Crystal record: Mg2ScPt3 (P4/mmm)

This crystal was built from Mg2ScPd3 (P4/mmm) by replacing Pd by Pt.

The geometry is from r2SCAN (our DFT code, 500 eV cutoff) under symmetry constraints. Values from the hybrid HSE06 (our DFT code), PBEsol (our DFT code) and the machine-learned potential MACE-MPA-0 follow a separate relaxation.

Computing times, on virtual CPUs of a shared Intel Xeon server
Method | k-points | One run
r2SCAN (our DFT code) | 11×11×4 | 44 s on 1 CPU
r2SCAN (VASP) | 11×11×4 | not given
PBEsol (our DFT code) | 11×11×4 | 52 s on 1 CPU
r2SCAN (our DFT code, second run) | 11×11×4 | 43 s on 1 CPU
HSE12 (our DFT code) | 9×9×3 | 86 s on 2 CPUs
HSE06 (our DFT code) | 9×9×3 | 82 s on 2 CPUs
MACE-MPA-0 | n/a | under 1 s on 1 CPU
One run is the wall time to compute the 6-atom cell from scratch, at fixed geometry with those k-points, plus any analysis of its bands, orbitals and charges, which differs between methods.

HSE06 tends to make a metal's bands too wide and its moments too large, so a GGA is often nearer to measurement. The density of states is a broadened average over interpolated bands, and can be 20% or more from the value at the Fermi level itself.

{"space_group": "P4/mmm (No. 123)", "abc_angstrom": [3.307, 3.307, 8.924], "angles": [90, 90, 90], "sites": [["Mg", "2g", 0, 0, 0.3396], ["Sc", "1a", 0, 0, 0], ["Pt", "1d", 0.5, 0.5, 0.5], ["Pt", "2h", 0.5, 0.5, 0.1699]]}

At 0 K, r2SCAN finds no imaginary vibration at the zone centre, though SG4 in the program VASP finds almost no stiffness against one strain.

Formation energy (eV/atom): r2SCAN gives −1.063, HSE06 gives −1.136, PBEsol gives −0.966, MACE-MPA-0 gives −0.998
Volume per atom (Å³): r2SCAN gives 16.27, HSE06 gives 16.31, PBEsol gives 16.05, MACE-MPA-0 gives 16.57
Bulk modulus (GPa): HSE06 gives 135, PBEsol gives 139
Density of states at E_F (states/eV per atom): r2SCAN gives 0.28, HSE06 gives 0.23, PBEsol gives 0.30
Highest phonon at Γ (cm⁻¹): r2SCAN gives 349, HSE06 gives 350, PBEsol gives 350, MACE-MPA-0 gives 328

It has no band gap in r2SCAN. It has none in HSE12 or HSE06 either.